Crystal record: PtAgBi6 (R-3)

The starting structure is a calculated one from the Alexandria database (agm003763467).

PBEsol: plane-wave DFT (our DFT code), gave the structure
HSE06: hybrid DFT (our DFT code), at the PBEsol geometry
PET-MAD-S 1.6: machine-learned potential, relaxed for itself
r2SCAN: meta-GGA DFT (our DFT code), relaxed for itself

Computing times, on virtual CPUs of a shared Intel Xeon server
Method | k-points | One run
PBEsol (our DFT code) | 6×6×6 | 94 s on 1 CPU
MGGAC (VASP) | 6×6×6 | not given
r2SCAN (our DFT code) | 6×6×6 | 82 s on 1 CPU
HSE06 (our DFT code) | 6×6×6 | 68 s on 8 CPUs
PET-MAD-S 1.6 | n/a | under 1 s on 1 CPU
One run is the wall time to compute the 8-atom cell from scratch, at fixed geometry with those k-points, plus any analysis of its bands, orbitals and charges, which differs between methods.

HSE06 tends to make a metal's bands too wide and its moments too large, so a GGA is often nearer to measurement. The density of states is a broadened average over interpolated bands, and can be 20% or more from the value at the Fermi level itself.

Property | PBEsol | HSE06 | PET-MAD-S 1.6 | r2SCAN
Formation energy (eV/atom) | −0.019 | n/a | 0.023 | 0.026
Volume per atom (Å³) | 27.72 | n/a | 29.44 | 29.31
Bulk modulus (GPa) | 61 | n/a | 50 | 47
Density of states at E_F (states/eV per atom) | 0.46 | 0.39 | n/a | 0.48
Shear modulus (GPa) | 17 | n/a | 12 | 8
Debye temperature from elasticity (K) | 134 | n/a | 113 | 95
Highest phonon at Γ (cm⁻¹) | 137 | n/a | 127 | 129

It has no band gap in PBEsol, and the states at the Fermi level are mainly Bi p. It has none in HSE06 either.

At 0 K, PBEsol finds no imaginary vibration at the zone centre, though PET-MAD-S 1.6 finds a vibration that is very soft or unstable.

The crystal is trigonal (R-3). Its primitive cell in POSCAR format:
PtAgBi6
1.0
3.4946 2.0176 5.2418
-3.4946 2.0176 5.2418
0 -4.0353 5.2418
Ag Pt Bi
1 1 6
Direct
0.5 0.5 0.5
0 0 0
0.7668 0.028 0.4569
0.2332 0.972 0.5431
0.4569 0.7668 0.028
0.5431 0.2332 0.972
0.028 0.4569 0.7668
0.972 0.5431 0.2332